Relaxed structures: TiPt4S4Se6

In TiPt4S4Se6, every Ti atom was replaced by Zr, Nb, Sn or Hf. Each began in the structure of TiPt4S4Se6, and the atoms and the lattice relaxed within its symmetry.

ZrPt4S4Se6 (P3m1), relaxed in rev-vdW-DF2 (VASP):
{"group": "P3m1", "cell": {"a": 3.698, "c": 26.082}, "sites": [["Pt", "1a", 0, 0, 0.2119], ["Pt", "1a", 0, 0, 0.4118], ["Pt", "1a", 0, 0, 0.5989], ["Pt", "1a", 0, 0, 0.7864], ["S", "1b", "1/3", "2/3", 0.4574], ["S", "1b", "1/3", "2/3", 0.8313], ["S", "1c", "2/3", "1/3", 0.742], ["S", "1c", "2/3", "1/3", 0.9352], ["Se", "1b", "1/3", "2/3", 0.0533], ["Se", "1b", "1/3", "2/3", 0.2629], ["Se", "1b", "1/3", "2/3", 0.6501], ["Se", "1c", "2/3", "1/3", 0.1603], ["Se", "1c", "2/3", "1/3", 0.3611], ["Se", "1c", "2/3", "1/3", 0.5478], ["Zr", "1a", 0, 0, 0.9896]]}

NbPt4S4Se6 (P3m1), relaxed in rev-vdW-DF2 (VASP):
{"group": "P3m1", "cell": {"a": 3.646, "c": 26.391}, "sites": [["Nb", "1a", 0, 0, 0.9883], ["Pt", "1a", 0, 0, 0.2071], ["Pt", "1a", 0, 0, 0.4117], ["Pt", "1a", 0, 0, 0.6008], ["Pt", "1a", 0, 0, 0.7909], ["S", "1b", "1/3", "2/3", 0.4577], ["S", "1b", "1/3", "2/3", 0.8363], ["S", "1c", "2/3", "1/3", 0.746], ["S", "1c", "2/3", "1/3", 0.9353], ["Se", "1b", "1/3", "2/3", 0.0496], ["Se", "1b", "1/3", "2/3", 0.2589], ["Se", "1b", "1/3", "2/3", 0.6526], ["Se", "1c", "2/3", "1/3", 0.1551], ["Se", "1c", "2/3", "1/3", 0.3604], ["Se", "1c", "2/3", "1/3", 0.5492]]}

SnPt4S4Se6 (P3m1), relaxed in rev-vdW-DF2 (VASP):
{"group": "P3m1", "cell": {"a": 3.718, "c": 25.898}, "sites": [["Pt", "1a", 0, 0, 0.2136], ["Pt", "1a", 0, 0, 0.4125], ["Pt", "1a", 0, 0, 0.5992], ["Pt", "1a", 0, 0, 0.7861], ["S", "1b", "1/3", "2/3", 0.4581], ["S", "1b", "1/3", "2/3", 0.8309], ["S", "1c", "2/3", "1/3", 0.7417], ["S", "1c", "2/3", "1/3", 0.931], ["Se", "1b", "1/3", "2/3", 0.052], ["Se", "1b", "1/3", "2/3", 0.2645], ["Se", "1b", "1/3", "2/3", 0.6503], ["Se", "1c", "2/3", "1/3", 0.1619], ["Se", "1c", "2/3", "1/3", 0.362], ["Se", "1c", "2/3", "1/3", 0.5481], ["Sn", "1a", 0, 0, 0.9882]]}
